Relaxed structures: Pt2Sn3

The amount of Re in Pt2Sn3 was varied, by putting it in place of one Sn atom (6-fold site) in cells of 40 and 10 atoms. In each cell the atoms and the lattice relaxed.

Re substituting for Sn (6-fold site) in Pt2Sn3 (P63/mmc), 4.17% Re, spin-polarized, relaxed in PBEsol (our DFT code):
{"group": "P-6m2", "cell": {"a": 8.694, "c": 12.908}, "sites": [["Pt", "2h", "1/3", "2/3", 0.3946], ["Pt", "2i", "2/3", "1/3", 0.1082], ["Pt", "6n", 0.1616, 0.3232, 0.1041], ["Pt", "6n", 0.3323, 0.1662, 0.3922], ["Re", "1a", 0, 0, 0], ["Sn", "1b", 0, 0, 0.5], ["Sn", "2h", "1/3", "2/3", 0.1719], ["Sn", "2i", "2/3", "1/3", 0.3203], ["Sn", "3j", 0.5022, 0.0043, 0], ["Sn", "3k", 0.5005, 0.0011, 0.5], ["Sn", "6n", 0.1683, 0.3366, 0.3188], ["Sn", "6n", 0.3299, 0.1649, 0.1757]]}

Re substituting for Sn (6-fold site) in Pt2Sn3 (P63/mmc), 4.17% Re, spin-polarized, relaxed in r2SCAN (our DFT code) (doubtful):
{"group": "P-6m2", "cell": {"a": 8.718, "c": 12.991}, "sites": [["Pt", "2h", "1/3", "2/3", 0.3944], ["Pt", "2i", "2/3", "1/3", 0.1087], ["Pt", "6n", 0.163, 0.326, 0.1048], ["Pt", "6n", 0.3327, 0.1663, 0.3917], ["Re", "1a", 0, 0, 0], ["Sn", "1b", 0, 0, 0.5], ["Sn", "2h", "1/3", "2/3", 0.1737], ["Sn", "2i", "2/3", "1/3", 0.3198], ["Sn", "3j", 0.5019, 0.0039, 0], ["Sn", "3k", 0.5007, 0.0014, 0.5], ["Sn", "6n", 0.1681, 0.3363, 0.319], ["Sn", "6n", 0.3293, 0.1647, 0.1757]]}

Re substituting for Sn (6-fold site) in Pt2Sn3 (P63/mmc), 16.7% Re, spin-polarized, relaxed in PBEsol (our DFT code):
10
Lattice="4.333 0 0 -2.1665 3.7525 0 0 0 12.5823" pbc="T T T"
Sn 2.167 1.251 1.144
Pt 0 2.502 1.849
Re 0 0 3.146
Pt 0 2.502 4.442
Sn 2.167 1.251 5.147
Sn 0 2.502 7.133
Pt 2.167 1.251 8.04
Sn 0 0 9.437
Pt 2.167 1.251 10.834
Sn 0 2.502 11.741

Re substituting for Sn (6-fold site) in Pt2Sn3 (P63/mmc), 16.7% Re, spin-polarized, relaxed in LDA (GPAW):
10
Lattice="4.2978 0 0 -2.1489 3.722 0 0 0 12.4488" pbc="T T T"
Sn 2.149 1.241 1.138
Pt 0 2.481 1.829
Re 0 0 3.112
Pt 0 2.481 4.396
Sn 2.149 1.241 5.087
Sn 0 2.481 7.061
Pt 2.149 1.241 7.95
Sn 0 0 9.337
Pt 2.149 1.241 10.723
Sn 0 2.481 11.612

Re substituting for Sn (6-fold site) in Pt2Sn3 (P63/mmc), 16.7% Re, spin-polarized, relaxed in r2SCAN (our DFT code):
10
Lattice="4.3464 0 0 -2.1732 3.7641 0 0 0 12.6906" pbc="T T T"
Sn 2.173 1.255 1.14
Pt 0 2.509 1.86
Re 0 0 3.173
Pt 0 2.509 4.486
Sn 2.173 1.255 5.205
Sn 0 2.509 7.185
Pt 2.173 1.255 8.107
Sn 0 0 9.518
Pt 2.173 1.255 10.929
Sn 0 2.509 11.851

Re substituting for Sn (6-fold site) in Pt2Sn3 (P63/mmc), 16.7% Re, spin-polarized, relaxed in HSE06 (our DFT code):
10
Lattice="4.3409 0 0 -2.1704 3.7593 0 0 0 12.6395" pbc="T T T"
Sn 2.17 1.253 1.153
Pt 0 2.506 1.849
Re 0 0 3.16
Pt 0 2.506 4.471
Sn 2.17 1.253 5.167
Sn 0 2.506 7.154
Pt 2.17 1.253 8.074
Sn 0 0 9.48
Pt 2.17 1.253 10.885
Sn 0 2.506 11.805
